Relaxed structures: Ba4Ga3Ge

One point defect at a time was put into Ba4Ga3Ge: Ga vacancy (site 2 of 3); Ge-on-Ga antisite (site 2 of 3); Ge vacancy. The perfect cell has 32 atoms. Its lattice was held, and the atoms relaxed.

A neutral Ga vacancy (site 2 of 3) in Ba4Ga3Ge (Pmm2), 32-atom cell, relaxed in r2SCAN:
{"group": "Fmm2", "cell": {"a": 9.974, "b": 17.71, "c": 25.353}, "sites": [["Ba", "4a", 0, 0, 0.5027], ["Ba", "4a", 0, 0, 0.9956], ["Ba", "8b", 0.25, 0.25, 0.2533], ["Ba", "8c", 0, 0.1231, 0.855], ["Ba", "8c", 0, 0.1252, 0.357], ["Ba", "8c", 0, 0.2499, 0.5019], ["Ba", "8d", 0.2336, 0, 0.244], ["Ba", "16e", 0.25, 0.1266, 0.1157], ["Ga", "4a", 0, 0, 0.6522], ["Ga", "8b", 0.25, 0.25, 0.405], ["Ga", "8c", 0, 0.2457, 0.6535], ["Ga", "8d", 0.249, 0, 0.4012], ["Ga", "16e", 0.2493, 0.1243, 0.9552], ["Ge", "8c", 0, 0.1225, 0.7129], ["Ge", "8c", 0, 0.1355, 0.2112]]}

A neutral Ga vacancy (site 2 of 3) in Ba4Ga3Ge (Pmm2), 32-atom cell, relaxed in PBEsol:
{"group": "Fmm2", "cell": {"a": 9.832, "b": 17.489, "c": 24.583}, "sites": [["Ba", "4a", 0, 0, 0.5034], ["Ba", "4a", 0, 0, 0.997], ["Ba", "8b", 0.25, 0.25, 0.2457], ["Ba", "8c", 0, 0.1233, 0.6451], ["Ba", "8c", 0, 0.125, 0.1436], ["Ba", "8c", 0, 0.2499, 0.9973], ["Ba", "8d", 0.2351, 0, 0.2541], ["Ba", "16e", 0.2497, 0.1262, 0.3859], ["Ga", "4a", 0, 0, 0.8485], ["Ga", "8b", 0.25, 0.25, 0.0952], ["Ga", "8c", 0, 0.2461, 0.8483], ["Ga", "8d", 0.249, 0, 0.1], ["Ga", "16e", 0.2493, 0.1241, 0.5436], ["Ge", "8c", 0, 0.1229, 0.7867], ["Ge", "8c", 0, 0.1345, 0.2884]]}

A neutral Ge-on-Ga antisite (site 2 of 3) in Ba4Ga3Ge (Pmm2), 32-atom cell, relaxed in r2SCAN:
{"group": "Fmm2", "cell": {"a": 9.974, "b": 17.71, "c": 25.353}, "sites": [["Ba", "4a", 0, 0, 0.0028], ["Ba", "4a", 0, 0, 0.502], ["Ba", "8b", 0.25, 0.25, 0.2487], ["Ba", "8c", 0, 0.1245, 0.3575], ["Ba", "8c", 0, 0.1247, 0.857], ["Ba", "8c", 0, 0.2498, 0.0019], ["Ba", "8d", 0.2488, 0, 0.2483], ["Ba", "16e", 0.25, 0.1235, 0.6138], ["Ga", "4a", 0, 0, 0.6515], ["Ga", "8b", 0.25, 0.25, 0.4038], ["Ga", "8c", 0, 0.2491, 0.1501], ["Ga", "8d", 0.25, 0, 0.9037], ["Ga", "16e", 0.2495, 0.1247, 0.9556], ["Ge", "4a", 0, 0, 0.152], ["Ge", "8c", 0, 0.1246, 0.2115], ["Ge", "8c", 0, 0.1259, 0.7122]]}

A neutral Ge-on-Ga antisite (site 2 of 3) in Ba4Ga3Ge (Pmm2), 32-atom cell, relaxed in PBEsol:
{"group": "Fmm2", "cell": {"a": 9.832, "b": 17.489, "c": 24.583}, "sites": [["Ba", "4a", 0, 0, 0.4962], ["Ba", "4a", 0, 0, 0.9973], ["Ba", "8b", 0.25, 0.25, 0.2497], ["Ba", "8c", 0, 0.1245, 0.1432], ["Ba", "8c", 0, 0.1247, 0.6437], ["Ba", "8c", 0, 0.2496, 0.4979], ["Ba", "8d", 0.249, 0, 0.2504], ["Ba", "16e", 0.2493, 0.1236, 0.8877], ["Ga", "4a", 0, 0, 0.8491], ["Ga", "8b", 0.25, 0.25, 0.0971], ["Ga", "8c", 0, 0.2487, 0.3506], ["Ga", "8d", 0.25, 0, 0.0969], ["Ga", "16e", 0.2495, 0.1247, 0.5434], ["Ge", "4a", 0, 0, 0.349], ["Ge", "8c", 0, 0.1242, 0.288], ["Ge", "8c", 0, 0.126, 0.7871]]}

A neutral Ge vacancy in Ba4Ga3Ge (Pmm2), 32-atom cell, relaxed in r2SCAN:
{"group": "Fmm2", "cell": {"a": 9.974, "b": 17.71, "c": 25.353}, "sites": [["Ba", "4a", 0, 0, 0.4882], ["Ba", "4a", 0, 0, 0.9831], ["Ba", "8b", 0.25, 0.25, 0.2374], ["Ba", "8c", 0, 0.1254, 0.6279], ["Ba", "8c", 0, 0.1264, 0.1258], ["Ba", "8c", 0, 0.2493, 0.4818], ["Ba", "8d", 0.2417, 0, 0.2376], ["Ba", "16e", 0.2451, 0.127, 0.8731], ["Ga", "8b", 0.25, 0.25, 0.0794], ["Ga", "8c", 0, 0.1228, 0.7749], ["Ga", "8c", 0, 0.133, 0.2784], ["Ga", "8d", 0.2499, 0, 0.5825], ["Ga", "16e", 0.25, 0.1247, 0.0281], ["Ge", "4a", 0, 0, 0.8359], ["Ge", "8c", 0, 0.2474, 0.837]]}

A neutral Ge vacancy in Ba4Ga3Ge (Pmm2), 32-atom cell, relaxed in PBEsol:
{"group": "Fmm2", "cell": {"a": 9.832, "b": 17.489, "c": 24.583}, "sites": [["Ba", "4a", 0, 0, 0.0145], ["Ba", "4a", 0, 0, 0.5179], ["Ba", "8b", 0.25, 0.25, 0.2635], ["Ba", "8c", 0, 0.1257, 0.3732], ["Ba", "8c", 0, 0.1258, 0.8719], ["Ba", "8c", 0, 0.2493, 0.0186], ["Ba", "8d", 0.2436, 0, 0.2638], ["Ba", "16e", 0.2455, 0.127, 0.6251], ["Ga", "8b", 0.25, 0.25, 0.4194], ["Ga", "8c", 0, 0.1231, 0.7254], ["Ga", "8c", 0, 0.1313, 0.2224], ["Ga", "8d", 0.2486, 0, 0.9175], ["Ga", "16e", 0.2495, 0.1247, 0.9728], ["Ge", "4a", 0, 0, 0.6632], ["Ge", "8c", 0, 0.2478, 0.662]]}
